Crystal record: HfCrTaN3 (P3m1)

HfCrTaN3 was built from HfTiNbN3 (P3m1; itself made from TiN by substitution) by replacing Nb by Ta, then replacing Ti by Cr.

The geometry is from LDA (VASP, 520 eV cutoff) under symmetry constraints. Values from the machine-learned potential PET-OMat-S follow a separate relaxation.

Computing times, on virtual CPUs of a shared server
Method | k-points | One run
LDA (VASP) | 15×15×5 | 2.8 min on 2 CPUs
PET-OMat-S | n/a | under 1 s on 1 CPU
One run is the wall time to compute the 6-atom cell from scratch, at fixed geometry with those k-points, plus any analysis of its bands, orbitals and charges, which differs between methods.

A machine-learned potential finds that this structure, once disturbed, distorts and gains at least 8 meV per atom. The density of states is a broadened average over interpolated bands, and can be 20% or more from the value at the Fermi level itself. Bulk HfCrTaN3 was computed with parallel spins. At its relaxed geometry under LDA, the lower of two antiparallel starts ends about 20 meV per magnetic atom higher, and no other order was tried.

Property | LDA | PET-OMat-S
Formation energy (eV/atom) | −1.396 | −1.070
Spin moment per atom (μB) | 0.31 | n/a
Volume per atom (Å³) | 9.84 | 10.32
Bulk modulus (GPa) | n/a | 263
Density of states at E_F (states/eV per atom) | 0.39 | n/a

It has no band gap in LDA, and the states at the Fermi level are mainly Cr d and Ta d.

At 0 K, PET-OMat-S finds it unstable, with imaginary vibration in a supercell of 24 atoms (down to 124i cm⁻¹).

The crystal is trigonal (P3m1). Its primitive cell in JSON:
{"lattice_angstrom": [[3.079, 0.0, 0.0], [-1.5395, 2.6665, 0.0], [0.0, 0.0, 7.1918]], "species": ["N", "N", "N", "Cr", "Ta", "Hf"], "fractional": [[0.3333, 0.6667, 0.1478], [0.0, 0.0, 0.4957], [0.6667, 0.3333, 0.8548], [0.0, 0.0, 0.003], [0.6667, 0.3333, 0.3201], [0.3333, 0.6667, 0.6787]]}